Relaxed structures: InN

Films of InN with (001) faces were cut to different thicknesses. Each has the bulk's composition, and bare surfaces. The in-plane lattice was held at the bulk's, and all atoms relaxed.

The (001) surface of InN (Fm-3m), 18.6 Å film, relaxed in PBEsol (VASP):
16
Lattice="3.2882 0 0 0 3.2882 0 0 0 29.2433" pbc="T T F"
N 0 0 6.493
In 1.644 1.644 6.505
In 0 0 8.802
N 1.644 1.644 8.807
N 0 0 11.131
In 1.644 1.644 11.131
In 0 0 13.458
N 1.644 1.644 13.458
N 0 0 15.785
In 1.644 1.644 15.785
In 0 0 18.112
N 1.644 1.644 18.112
N 0 0 20.436
In 1.644 1.644 20.442
In 0 0 22.738
N 1.644 1.644 22.75
